Relaxed structures: Bi2S3

The amount of Sb in Bi2S3 was varied, by putting it in place of one S atom (3-fold site) in cells of 35, 20 and 10 atoms. In each cell the atoms and the lattice relaxed.

Bi2S3 (R-3m), relaxed in LDA (GPAW):
{"group": "R-3m", "cell": {"a": 3.97, "c": 26.839}, "sites": [["Bi", "6c", 0, 0, 0.4015], ["S", "3a", 0, 0, 0], ["S", "6c", 0, 0, 0.2113]]}

Sb substituting for S (3-fold site) in Bi2S3 (R-3m), 4.76% Sb, spin-polarized, relaxed in r2SCAN+D3(BJ) (VASP):
{"group": "R3", "cell": {"a": 10.666, "c": 27.979}, "sites": [["Bi", "3a", 0, 0, 0.5404], ["Bi", "3a", 0, 0, 0.7435], ["Bi", "9b", 0.0447, 0.8069, 0.207], ["Bi", "9b", 0.0483, 0.8108, 0.4093], ["Bi", "9b", 0.1396, 0.4248, 0.5463], ["Bi", "9b", 0.142, 0.4245, 0.7434], ["S", "3a", 0, 0, 0.1436], ["S", "3a", 0, 0, 0.358], ["S", "9b", 0.0463, 0.8129, 0.5929], ["S", "9b", 0.0473, 0.8077, 0.8083], ["S", "9b", 0.0474, 0.8108, 0.0247], ["S", "9b", 0.1418, 0.4316, 0.3586], ["S", "9b", 0.1435, 0.433, 0.9261], ["S", "9b", 0.1483, 0.429, 0.1402], ["Sb", "3a", 0, 0, 0.9448]]}

Sb substituting for S (3-fold site) in Bi2S3 (R-3m), 4.76% Sb, spin-polarized, relaxed in rev-vdW-DF2 (VASP):
{"group": "R3", "cell": {"a": 10.716, "c": 27.771}, "sites": [["Bi", "3a", 0, 0, 0.1147], ["Bi", "3a", 0, 0, 0.3157], ["Bi", "9b", 0.0479, 0.2413, 0.9776], ["Bi", "9b", 0.0503, 0.2418, 0.7808], ["Bi", "9b", 0.1405, 0.7118, 0.3157], ["Bi", "9b", 0.1447, 0.7156, 0.1152], ["S", "3a", 0, 0, 0.5011], ["S", "3a", 0, 0, 0.714], ["S", "9b", 0.0442, 0.2358, 0.1673], ["S", "9b", 0.0443, 0.234, 0.5958], ["S", "9b", 0.0523, 0.2374, 0.3836], ["S", "9b", 0.1415, 0.7135, 0.7154], ["S", "9b", 0.1447, 0.7139, 0.5009], ["S", "9b", 0.1456, 0.7129, 0.929], ["Sb", "3a", 0, 0, 0.9106]]}

Sb substituting for S (3-fold site) in Bi2S3 (R-3m), 4.76% Sb, spin-polarized, relaxed in LDA (CP2K) (doubtful):
{"group": "R3", "cell": {"a": 10.585, "c": 26.761}, "sites": [["Bi", "3a", 0, 0, 0.6859], ["Bi", "3a", 0, 0, 0.8839], ["Bi", "9b", 0.0453, 0.8074, 0.3525], ["Bi", "9b", 0.0488, 0.8115, 0.5506], ["Bi", "9b", 0.1389, 0.4246, 0.6894], ["Bi", "9b", 0.1415, 0.4249, 0.885], ["S", "3a", 0, 0, 0.286], ["S", "3a", 0, 0, 0.4956], ["S", "9b", 0.0465, 0.8081, 0.9513], ["S", "9b", 0.047, 0.811, 0.1626], ["S", "9b", 0.0471, 0.8127, 0.741], ["S", "9b", 0.1417, 0.4304, 0.4961], ["S", "9b", 0.1432, 0.4321, 0.0744], ["S", "9b", 0.1489, 0.4293, 0.283], ["Sb", "3a", 0, 0, 0.0903]]}

Sb substituting for S (3-fold site) in Bi2S3 (R-3m), 8.33% Sb, relaxed in r2SCAN+D3(BJ) (VASP):
{"group": "R3m", "cell": {"a": 8.076, "c": 27.922}, "sites": [["Bi", "3a", 0, 0, 0.0965], ["Bi", "3a", 0, 0, 0.8951], ["Bi", "9b", 0.1678, 0.3357, 0.4345], ["Bi", "9b", 0.168, 0.336, 0.2354], ["S", "3a", 0, 0, 0.4947], ["S", "3a", 0, 0, 0.7154], ["S", "9b", 0.0029, 0.5014, 0.283], ["S", "9b", 0.0035, 0.5017, 0.7144], ["S", "9b", 0.0064, 0.5032, 0.4982], ["Sb", "3a", 0, 0, 0.3017]]}

Sb substituting for S (3-fold site) in Bi2S3 (R-3m), 8.33% Sb, relaxed in rev-vdW-DF2 (VASP):
{"group": "R3m", "cell": {"a": 8.111, "c": 27.787}, "sites": [["Bi", "3a", 0, 0, 0.0974], ["Bi", "3a", 0, 0, 0.8967], ["Bi", "9b", 0.1675, 0.335, 0.2353], ["Bi", "9b", 0.1676, 0.3351, 0.4337], ["S", "3a", 0, 0, 0.4952], ["S", "3a", 0, 0, 0.7137], ["S", "9b", 0.0016, 0.5008, 0.7128], ["S", "9b", 0.002, 0.501, 0.2844], ["S", "9b", 0.0033, 0.5016, 0.4982], ["Sb", "3a", 0, 0, 0.3035]]}

Sb substituting for S (3-fold site) in Bi2S3 (R-3m), 8.33% Sb, relaxed in LDA (GPAW):
{"group": "R3m", "cell": {"a": 7.985, "c": 26.916}, "sites": [["Bi", "3a", 0, 0, 0.0971], ["Bi", "3a", 0, 0, 0.898], ["Bi", "9b", 0.1675, 0.335, 0.2356], ["Bi", "9b", 0.1676, 0.3352, 0.4331], ["S", "3a", 0, 0, 0.4962], ["S", "3a", 0, 0, 0.7119], ["S", "9b", 0.001, 0.5005, 0.7107], ["S", "9b", 0.0031, 0.5016, 0.4981], ["S", "9b", 0.0034, 0.5017, 0.2862], ["Sb", "3a", 0, 0, 0.3056]]}

Sb substituting for S (3-fold site) in Bi2S3 (R-3m), 16.7% Sb, relaxed in r2SCAN+D3(BJ) (VASP):
10
Lattice="4.0139 0 0 2.0069 -3.4761 0 2.0069 -1.1587 -19.2423" pbc="T T T"
Bi 6.021 -3.476 -17.519
Sb 4.014 -2.317 -15.629
S 2.007 -1.159 -12.805
Bi 6.021 -3.476 -11.343
S 4.014 -2.317 -9.525
Bi 2.007 -1.159 -7.618
S 6.021 -3.476 -6.204
S 4.014 -2.317 -3.553
Bi 2.007 -1.159 -2.09
S 6.021 -3.476 -0.305

Sb substituting for S (3-fold site) in Bi2S3 (R-3m), 16.7% Sb, relaxed in rev-vdW-DF2 (VASP):
10
Lattice="4.0319 0 0 2.016 -3.4918 0 2.016 -1.1639 -19.0261" pbc="T T T"
Bi 6.048 -3.492 -17.297
Sb 4.032 -2.328 -15.366
S 2.016 -1.164 -12.735
Bi 6.048 -3.492 -11.239
S 4.032 -2.328 -9.421
Bi 2.016 -1.164 -7.505
S 6.048 -3.492 -6.064
S 4.032 -2.328 -3.586
Bi 2.016 -1.164 -2.093
S 6.048 -3.492 -0.311

Sb substituting for S (3-fold site) in Bi2S3 (R-3m), 16.7% Sb, relaxed in LDA (CP2K):
10
Lattice="3.9831 0 0 1.9915 -3.4494 0 1.9915 -1.1498 -18.3694" pbc="T T T"
Bi 5.975 -3.449 -16.673
Sb 3.983 -2.3 -14.786
S 1.992 -1.15 -12.366
Bi 5.975 -3.449 -10.855
S 3.983 -2.3 -9.081
Bi 1.992 -1.15 -7.197
S 5.975 -3.449 -5.747
S 3.983 -2.3 -3.567
Bi 1.992 -1.15 -2.063
S 5.975 -3.449 -0.327
